Relaxed structures: Sr2HfO4

Biaxial strain was applied to Sr2HfO4 in the (100) plane. Positive strain is tensile. Indices refer to the conventional cell of the ordered crystal (I4/mmm). The atoms and the rest of the lattice relaxed, so that the only stress is the imposed one.

Sr2HfO4 (I4/mmm), unstable to distortion according to a learned potential, relaxed in PBE (VASP):
{"group": "I4/mmm", "cell": {"a": 4.115, "c": 12.827}, "sites": [["Hf", "2a", 0, 0, 0], ["O", "4c", 0, 0.5, 0], ["O", "4e", 0, 0, 0.1639], ["Sr", "4e", 0, 0, 0.3523]]}

Sr2HfO4 (I4/mmm), -1.6% biaxial strain in the (100) plane, relaxed in PBE (VASP):
{"group": "Immm", "cell": {"a": 4.049, "b": 4.146, "c": 12.622}, "sites": [["Hf", "2a", 0, 0, 0], ["O", "2b", 0, 0.5, 0.5], ["O", "2d", 0, 0.5, 0], ["O", "4i", 0, 0, 0.1651], ["Sr", "4i", 0, 0, 0.353]]}

Sr2HfO4 (I4/mmm), -0.8% biaxial strain in the (100) plane, relaxed in PBE (VASP):
{"group": "Immm", "cell": {"a": 4.082, "b": 4.13, "c": 12.725}, "sites": [["Hf", "2a", 0, 0, 0], ["O", "2b", 0, 0.5, 0.5], ["O", "2d", 0, 0.5, 0], ["O", "4i", 0, 0, 0.1645], ["Sr", "4i", 0, 0, 0.3526]]}

Sr2HfO4 (I4/mmm), +0.8% biaxial strain in the (100) plane, relaxed in PBE (VASP):
{"group": "Immm", "cell": {"a": 4.1, "b": 4.148, "c": 12.93}, "sites": [["Hf", "2a", 0, 0, 0], ["O", "2b", 0, 0.5, 0.5], ["O", "2d", 0, 0.5, 0], ["O", "4i", 0, 0, 0.1633], ["Sr", "4i", 0, 0, 0.3521]]}

Sr2HfO4 (I4/mmm), +1.6% biaxial strain in the (100) plane, relaxed in PBE (VASP):
{"group": "Immm", "cell": {"a": 4.087, "b": 4.181, "c": 13.032}, "sites": [["Hf", "2a", 0, 0, 0], ["O", "2b", 0, 0.5, 0.5], ["O", "2d", 0, 0.5, 0], ["O", "4i", 0, 0, 0.1627], ["Sr", "4i", 0, 0, 0.3519]]}

Sr2HfO4 (I4/mmm), +1.6% biaxial strain in the (100) plane, other dimensions held, relaxed in PBE (VASP):
{"group": "Immm", "cell": {"a": 4.115, "b": 4.181, "c": 13.032}, "sites": [["Hf", "2a", 0, 0, 0], ["O", "2b", 0, 0.5, 0.5], ["O", "2d", 0, 0.5, 0], ["O", "4i", 0, 0, 0.1626], ["Sr", "4i", 0, 0, 0.352]]}
